Computed properties of ZrCo4Al5 (P4/mmm)

ZrCo4Al5 was built from TiCo4Al5 (P4/mmm) by replacing Ti by Zr.

Method
r2SCAN: meta-GGA DFT (VASP), gave the structure
HSE06: hybrid DFT (VASP), at the r2SCAN geometry
PBEsol: plane-wave DFT (VASP), relaxed for itself
MACE-MPA-0: machine-learned potential, relaxed for itself

Computing times, on virtual CPUs of a shared Intel Xeon server
Method | k-points | One run
r2SCAN (VASP) | 12×12×2 | not given
r2SCAN (GPAW) | 12×12×2 | 4.6 min on 4 CPUs
PBEsol (VASP) | 12×12×2 | not given
OFR2 (VASP) | 12×12×2 | not given
LAK (VASP) | 12×12×2 | not given
HSE06 (VASP) | 12×12×2 | not given
MACE-MPA-0 | n/a | under 1 s on 1 CPU
One run is the wall time to compute the 10-atom cell from scratch, at fixed geometry with those k-points, plus any analysis of its bands, orbitals and charges, which differs between methods. HSE06 (VASP) takes its exact exchange from every second k-point along each axis.

The properties listed below are for a state with no moment on Co. HSE06 tends to make a metal's bands too wide and its moments too large, so a GGA is often nearer to measurement. The density of states is a broadened average over interpolated bands, and can be 20% or more from the value at the Fermi level itself.

Structure
data_ZrCo4Al5
_symmetry_space_group_name_H-M 'P4/mmm'
_symmetry_Int_Tables_number 123
_cell_length_a 2.849
_cell_length_b 2.849
_cell_length_c 15.658
_cell_angle_alpha 90
_cell_angle_beta 90
_cell_angle_gamma 90
loop_
_atom_site_label
_atom_site_fract_x
_atom_site_fract_y
_atom_site_fract_z
Al1 0.5 0.5 0.5
Al2 0.5 0.5 0.1403
Al3 0.5 0.5 0.3201
Zr1 0 0 0
Co1 0 0 0.2306
Co2 0 0 0.4106

Properties
Property | r2SCAN | HSE06 | PBEsol | MACE-MPA-0
Formation energy (eV/atom) | −0.529 | n/a | −0.578 | −0.566
Volume per atom (Å³) | 12.71 | n/a | 12.66 | 12.90
Bulk modulus (GPa) | n/a | n/a | n/a | 164
Density of states at E_F (states/eV per atom) | 0.38 | 0.17 | 0.46 | n/a

It has no band gap in r2SCAN, and the states at the Fermi level are mainly Co d. It has none in HSE06 either.

Stability
At 0 K, MACE-MPA-0 finds no imaginary vibration in a supercell of 40 atoms.